Trigonal NiAuCu2Zn4 from first principles

The starting structure is a calculated one from the Alexandria database (agm004797466).

The geometry is from r2SCAN (our DFT code, 500 eV cutoff) under symmetry constraints. Values from the machine-learned potential SevenNet-l3i5, the hybrid HSE06 (our DFT code) and the hybrid HISS (our DFT code) follow a separate relaxation.

Computing times, on virtual CPUs of a shared AMD EPYC server
Method | k-points | One run
r2SCAN (our DFT code) | 10×10×10 | 89 s on 1 CPU
r2SCAN (VASP) | 10×10×10 | not given
r2SCAN-L (VASP) | 10×10×10 | not given
r2SCAN+rVV10 (our DFT code) | 10×10×10 | 96 s on 6 CPUs
HSE06 (our DFT code) | 10×10×10 | 2.9 min on 16 CPUs
HISS (our DFT code) | 10×10×10 | 52 s on 16 CPUs
SevenNet-l3i5 | n/a | under 1 s on 1 CPU
One run is the wall time to compute the 8-atom cell from scratch, at fixed geometry with those k-points, plus any analysis of its bands, orbitals and charges, which differs between methods.

The properties listed below are for a state with no moment on Ni. HSE06 tends to make a metal's bands too wide and its moments too large, so a GGA is often nearer to measurement. HISS tends to make a metal's bands too wide and its moments too large, so a GGA is often nearer to measurement. HISS is a doubly range-separated hybrid on PBE, with exact exchange only at middle range. The density of states is a broadened average over interpolated bands, and can be 20% or more from the value at the Fermi level itself.

Property | Method and value
Formation energy (eV/atom) | r2SCAN gives −0.151, SevenNet-l3i5 gives −0.159, HSE06 gives −0.178
Density of states within 0.4 eV of E_F (states/eV per atom) | r2SCAN gives 0.30, HSE06 gives 0.25, HISS gives 0.23

At 0 K, PBEsol in our DFT code finds almost no stiffness against one strain.

Trigonal, R-3m (No. 166, hexagonal axes), with a = 4.179 Å, c = 20.795 Å
Ni 3a (0, 0, 0)
Cu 6c (0, 0, 0.2523)
Zn 6c (0, 0, 0.1177), 6c (0, 0, 0.3705)
Au 3b (0, 0, 1/2)